Crystal record: LiHSbNbO6 (R3)

This crystal was modelled from Li2TaNbO6 (R3; itself made from LiNbO3 by substitution) by replacing Ta by Sb, then replacing 50% of the Li by Na in an ordered pattern, then replacing Na by H.

The DFT code relaxed the cell in PBE, with the DFT code's soft PAW datasets, plane waves to 420 eV, Gaussian smearing of 0.02 eV. A copy was also relaxed with the machine-learned potential SevenNet-l3i5+D3(BJ) and r2SCAN.

Computing times, on virtual CPUs of a shared Intel Xeon (Granite Rapids) server
Method | k-points | One run
PBE | 6×6×6 | 36 s on 1 CPU
r2SCAN | 6×6×6 | 34 s on 1 CPU
SevenNet-l3i5+D3(BJ) | n/a | 1.2 s on 1 CPU
One run is the wall time to compute the 10-atom cell from scratch, at fixed geometry with those k-points, plus any analysis of its bands, orbitals and charges, which differs between methods.

A machine-learned potential finds that this structure, once disturbed, distorts and gains at least 159 meV per atom.

The crystal is trigonal (R3). Its primitive cell in fractional coordinates:
a, b, c = 5.529, 5.529, 5.529 Å; α, β, γ = 52.62°, 52.62°, 52.62°
Li 0.2849 0.2849 0.2849
H 0.7411 0.7411 0.7411
O 0.0601 0.425 0.7295
O 0.7295 0.0601 0.425
O 0.425 0.7295 0.0601
O 0.2405 0.8843 0.6011
O 0.8843 0.6011 0.2405
O 0.6011 0.2405 0.8843
Nb 0.9876 0.9876 0.9876
Sb 0.4895 0.4895 0.4895

Band gap (eV): PBE gives 2.51, r2SCAN gives 3.19
Formation energy (eV/atom): PBE gives −1.689, SevenNet-l3i5+D3(BJ) gives −1.752, r2SCAN gives −1.884
Volume per atom (Å³): PBE gives 9.88, SevenNet-l3i5+D3(BJ) gives 9.81, r2SCAN gives 9.56
Harmonic-mean electron mass (m_e): PBE gives 0.955

In PBE the gap is indirect; the valence edge is mainly O p; the conduction edge is mainly Nb d, O p and Sb s.

At 0 K, SevenNet-l3i5+D3(BJ) finds it unstable, with imaginary vibration at the zone centre (down to 1364i cm⁻¹).